Relaxed structures: VAl3

The amount of Au in VAl3 was varied, by putting it in place of one V atom in cells of 36 and 20 atoms. In each cell the atoms and the lattice relaxed.

VAl3 (I4/mmm), relaxed in HSE12s+SOC:
{"group": "I4/mmm", "cell": {"a": 3.729, "c": 8.224}, "sites": [["Al", "2b", 0, 0, 0.5], ["Al", "4d", 0, 0.5, 0.25], ["V", "2a", 0, 0, 0]]}

Au substituting for V in VAl3 (I4/mmm), 11.1% Au, relaxed in r2SCAN:
{"group": "I4/mmm", "cell": {"a": 11.37, "c": 8.159}, "sites": [["Al", "2b", 0, 0, 0.5], ["Al", "4d", 0, 0.5, 0.25], ["Al", "8h", 0.1705, 0.1705, 0], ["Al", "8j", 0, 0.3344, 0.5], ["Al", "16k", 0.1664, 0.3336, 0.25], ["Al", "16n", 0, 0.171, 0.2504], ["Au", "2a", 0, 0, 0], ["V", "8h", 0.163, 0.163, 0.5], ["V", "8i", 0, 0.3358, 0]]}

Au substituting for V in VAl3 (I4/mmm), 11.1% Au, relaxed in PBEsol:
{"group": "I4/mmm", "cell": {"a": 11.351, "c": 8.169}, "sites": [["Al", "2b", 0, 0, 0.5], ["Al", "4d", 0, 0.5, 0.25], ["Al", "8h", 0.1704, 0.1704, 0], ["Al", "8j", 0, 0.3343, 0.5], ["Al", "16k", 0.1665, 0.3335, 0.25], ["Al", "16n", 0, 0.1711, 0.2505], ["Au", "2a", 0, 0, 0], ["V", "8h", 0.1629, 0.1629, 0.5], ["V", "8i", 0, 0.336, 0]]}

Au substituting for V in VAl3 (I4/mmm), 11.1% Au, relaxed in r2SCAN+SOC:
{"group": "I4/mmm", "cell": {"a": 11.369, "c": 8.157}, "sites": [["Al", "2b", 0, 0, 0.5], ["Al", "4d", 0, 0.5, 0.25], ["Al", "8h", 0.1704, 0.1704, 0], ["Al", "8j", 0, 0.3343, 0.5], ["Al", "16k", 0.1664, 0.3336, 0.25], ["Al", "16n", 0, 0.1709, 0.2502], ["Au", "2a", 0, 0, 0], ["V", "8h", 0.1631, 0.1631, 0.5], ["V", "8i", 0, 0.3358, 0]]}

Au substituting for V in VAl3 (I4/mmm), 11.1% Au, relaxed in HSE06:
{"group": "I4/mmm", "cell": {"a": 11.351, "c": 8.164}, "sites": [["Al", "2b", 0, 0, 0.5], ["Al", "4d", 0, 0.5, 0.25], ["Al", "8h", 0.1715, 0.1715, 0], ["Al", "8j", 0, 0.3347, 0.5], ["Al", "16k", 0.1663, 0.3337, 0.25], ["Al", "16n", 0, 0.1708, 0.251], ["Au", "2a", 0, 0, 0], ["V", "8h", 0.1629, 0.1629, 0.5], ["V", "8i", 0, 0.3353, 0]]}

Au substituting for V in VAl3 (I4/mmm), 20% Au, relaxed in r2SCAN:
{"group": "I4/m", "cell": {"a": 8.556, "c": 8.082}, "sites": [["Al", "2b", 0, 0, 0.5], ["Al", "4d", 0, 0.5, 0.25], ["Al", "8h", 0.0956, 0.6946, 0], ["Al", "16i", 0.1022, 0.2053, 0.2518], ["Au", "2a", 0, 0, 0], ["V", "8h", 0.099, 0.7104, 0.5]]}

Au substituting for V in VAl3 (I4/mmm), 20% Au, relaxed in PBEsol:
{"group": "I4/m", "cell": {"a": 8.545, "c": 8.092}, "sites": [["Al", "2b", 0, 0, 0.5], ["Al", "4d", 0, 0.5, 0.25], ["Al", "8h", 0.0952, 0.6937, 0], ["Al", "16i", 0.1021, 0.2053, 0.2518], ["Au", "2a", 0, 0, 0], ["V", "8h", 0.0992, 0.7119, 0.5]]}

Au substituting for V in VAl3 (I4/mmm), 20% Au, relaxed in r2SCAN+SOC:
{"group": "I4/m", "cell": {"a": 8.555, "c": 8.077}, "sites": [["Al", "2b", 0, 0, 0.5], ["Al", "4d", 0, 0.5, 0.25], ["Al", "8h", 0.0955, 0.6949, 0], ["Al", "16i", 0.1022, 0.2052, 0.2516], ["Au", "2a", 0, 0, 0], ["V", "8h", 0.0987, 0.7105, 0.5]]}

Au substituting for V in VAl3 (I4/mmm), 20% Au, relaxed in HSE06:
{"group": "I4/m", "cell": {"a": 8.543, "c": 8.089}, "sites": [["Al", "2b", 0, 0, 0.5], ["Al", "4d", 0, 0.5, 0.25], ["Al", "8h", 0.0955, 0.6941, 0], ["Al", "16i", 0.1021, 0.2053, 0.2528], ["Au", "2a", 0, 0, 0], ["V", "8h", 0.0999, 0.7095, 0.5]]}

Au substituting for V in VAl3 (I4/mmm), 20% Au, relaxed in HSE12s+SOC:
{"group": "I4/m", "cell": {"a": 8.532, "c": 8.061}, "sites": [["Al", "2b", 0, 0, 0.5], ["Al", "4d", 0, 0.5, 0.25], ["Al", "8h", 0.0952, 0.6947, 0], ["Al", "16i", 0.1022, 0.2051, 0.253], ["Au", "2a", 0, 0, 0], ["V", "8h", 0.0998, 0.7085, 0.5]]}
